Relaxed structures: Cu2InAlO4

The amount of As in Cu2InAlO4 was varied, by putting it in place of one O atom (next to 2 Al, 1 Cu and 1 In) in cells of 32, 16 and 8 atoms. In each cell the atoms and the lattice relaxed.

Cu2InAlO4 (P2/m), relaxed in LDA (GPAW):
{"group": "P2/m", "cell": {"a": 5.345, "b": 3.024, "c": 5.92, "beta": 107.87}, "sites": [["Al", "1f", 0, 0.5, 0.5], ["Cu", "1a", 0, 0, 0], ["Cu", "1e", 0.5, 0.5, 0], ["In", "1g", 0.5, 0, 0.5], ["O", "2m", 0.0812, 0, 0.3235], ["O", "2n", 0.359, 0.5, 0.6795]]}

As substituting for O (next to 2 Al, 1 Cu and 1 In) in Cu2InAlO4 (P2/m), 6.25% As, relaxed in LDA (GPAW):
32
Lattice="3.3571 0 5.5236 -5.3905 6.1318 0.227 -5.3905 -6.1318 0.227" pbc="T T T"
Cu -5.466 0 0.231
Cu -1.112 0 0.343
O -5.624 -3.124 1.927
O -2.613 -1.507 1.906
O -2.613 1.507 1.906
O -5.624 3.124 1.927
O -5.679 0 2.045
O -8.007 -1.457 2.135
O -0.237 0 2.086
O -8.007 1.457 2.135
In -3.654 -3.114 2.87
Al -6.31 -1.66 2.891
Al -0.989 -1.498 2.914
Al -0.989 1.498 2.914
Al -6.31 1.66 2.891
In -3.654 3.114 2.87
In -3.701 0 2.977
In 1.765 0 3.066
O -1.695 -3.057 3.8
O 0.612 -1.666 3.828
O 0.612 1.666 3.828
O -1.695 3.057 3.8
O -4.694 -1.608 3.912
O -4.694 1.608 3.912
O -1.802 0 3.968
As -6.766 0 5.039
Cu -1.935 -3.223 5.63
Cu 0.611 -1.745 5.635
Cu 0.611 1.745 5.635
Cu -1.935 3.223 5.63
Cu -4.848 -1.463 5.791
Cu -4.848 1.463 5.791

As substituting for O (next to 2 Al, 1 Cu and 1 In) in Cu2InAlO4 (P2/m), 12.5% As, relaxed in LDA (GPAW):
16
Lattice="0 -6.2292 0 5.438 -3.1146 -0.3815 -2.2124 3.1146 5.8219" pbc="T T T"
Cu 4.297 -3.115 -0.215
O 2.75 -4.708 1.585
O 2.75 -1.521 1.585
O -0.342 -3.115 1.76
O -0.299 0 1.906
In 1.696 -3.115 2.598
In 1.763 -6.229 2.815
Al -0.98 -4.752 2.766
Al -0.98 -1.477 2.766
O 3.65 -3.115 3.541
O 0.652 -4.629 3.682
O 0.652 -1.6 3.682
As -1.499 -3.115 4.808
Cu 3.246 -3.115 5.364
Cu 0.399 -4.523 5.542
Cu 0.399 -1.707 5.542

As substituting for O (next to 2 Al, 1 Cu and 1 In) in Cu2InAlO4 (P2/m), 25% As, relaxed in LDA (GPAW):
8
Lattice="0 -3.0891 0 -5.3914 0 1.1493 3.0173 0 -7.4446" pbc="T T T"
Cu 2.755 0 -7.34
Cu -0.76 -1.545 -5.913
O 1.809 0 -5.732
Al 1.781 -1.545 -4.846
O 0.122 -1.545 -4.172
In -0.724 0 -2.812
O -2.151 -1.545 -2.718
As -3.921 0 -0.243
